Trigonal In4GaAlN6 from first principles

The starting structure is that of InN (P6_3mc), with 1/6 of the In replaced by Al and 1/6 of the In replaced by Ga in one ordered arrangement.

Structure relaxed by PBEsol in our DFT code. Also run on that structure: the hybrid HSE06 (our DFT code) and r2SCAN (VASP). Relaxed separately: the machine-learned potential PET-MAD-S 1.6.

Computing times, on virtual CPUs of a shared Intel Xeon (Granite Rapids) server
Method | k-points | One run
PBEsol (our DFT code) | 12×12×2 | 99 s on 1 CPU
r2SCAN (VASP) | 12×12×2 | not given
HSE06 (our DFT code) | 7×7×1 | 5 min on 1 CPU
PET-MAD-S 1.6 | n/a | under 1 s on 1 CPU
One run is the wall time to compute the 12-atom cell from scratch, at fixed geometry with those k-points, plus any analysis of its bands, orbitals and charges, which differs between methods.

The crystal is trigonal (P3m1). Its primitive cell in extended XYZ format, in Å:
12
Lattice="3.4001 0 0 -1.7001 2.9446 0 0 0 16.6954" pbc="T T T"
N 1.7 0.982 4.885
N 0 1.963 1.958
N 1.7 0.982 10.252
N 0 1.963 7.866
N 1.7 0.982 16.157
N 0 1.963 13.186
Al 1.7 0.982 8.383
Ga 0 1.963 0.031
In 1.7 0.982 2.739
In 0 1.963 5.685
In 1.7 0.982 13.983
In 0 1.963 11.041

Al has 4 N at 1.87 to 2.03 Å; In has 4 N at 2.11 to 2.18 Å; Ga has 4 N at 1.93 to 2.04 Å.

Property | Method and value
Band gap (eV) | PBEsol gives 0.25, HSE06 gives 1.31, r2SCAN gives 0.62
Formation energy (eV/atom) | PBEsol gives −0.258, PET-MAD-S 1.6 gives −0.382
Volume per atom (Å³) | PBEsol gives 13.93, PET-MAD-S 1.6 gives 13.96
Bulk modulus (GPa) | PET-MAD-S 1.6 gives 154

The PBEsol gap is so narrow that the bands may be crossed or inverted. In Quantum ESPRESSO, PBEsol gives a formation energy of −0.300 eV/atom.

At 0 K, PET-MAD-S 1.6 finds no imaginary vibration in a supercell of 48 atoms.